Relaxed structures: Fe6PdNi

Biaxial strain was applied to Fe6PdNi in the (001) plane. Positive strain is tensile. The atoms and the rest of the lattice relaxed, so that the only stress is the imposed one.

Fe6PdNi (P4/mmm), spin-polarized, relaxed in PBEsol (Quantum ESPRESSO):
{"group": "P4/mmm", "cell": {"a": 3.887, "c": 6.217}, "sites": [["Fe", "1c", 0.5, 0.5, 0], ["Fe", "1d", 0.5, 0.5, 0.5], ["Fe", "4i", 0, 0.5, 0.2626], ["Ni", "1b", 0, 0, 0.5], ["Pd", "1a", 0, 0, 0]]}

Fe6PdNi (P4/mmm), -1.5% biaxial strain in the (001) plane, spin-polarized, relaxed in PBEsol (Quantum ESPRESSO):
{"group": "P4/mmm", "cell": {"a": 3.831, "c": 6.393}, "sites": [["Fe", "1c", 0.5, 0.5, 0], ["Fe", "1d", 0.5, 0.5, 0.5], ["Fe", "4i", 0, 0.5, 0.2635], ["Ni", "1b", 0, 0, 0.5], ["Pd", "1a", 0, 0, 0]]}

Fe6PdNi (P4/mmm), -3% biaxial strain in the (001) plane, spin-polarized, relaxed in PBEsol (Quantum ESPRESSO):
{"group": "P4/mmm", "cell": {"a": 3.773, "c": 6.58}, "sites": [["Fe", "1c", 0.5, 0.5, 0], ["Fe", "1d", 0.5, 0.5, 0.5], ["Fe", "4i", 0, 0.5, 0.2645], ["Ni", "1b", 0, 0, 0.5], ["Pd", "1a", 0, 0, 0]]}

Fe6PdNi (P4/mmm), -4.5% biaxial strain in the (001) plane, spin-polarized, relaxed in PBEsol (Quantum ESPRESSO):
{"group": "P4/mmm", "cell": {"a": 3.714, "c": 6.772}, "sites": [["Fe", "1c", 0.5, 0.5, 0], ["Fe", "1d", 0.5, 0.5, 0.5], ["Fe", "4i", 0, 0.5, 0.2648], ["Ni", "1b", 0, 0, 0.5], ["Pd", "1a", 0, 0, 0]]}

Fe6PdNi (P4/mmm), -4.5% biaxial strain in the (001) plane, other dimensions held, spin-polarized, relaxed in PBEsol (Quantum ESPRESSO):
{"group": "P4/mmm", "cell": {"a": 3.714, "c": 6.212}, "sites": [["Fe", "1c", 0.5, 0.5, 0], ["Fe", "1d", 0.5, 0.5, 0.5], ["Fe", "4i", 0, 0.5, 0.2639], ["Ni", "1b", 0, 0, 0.5], ["Pd", "1a", 0, 0, 0]]}
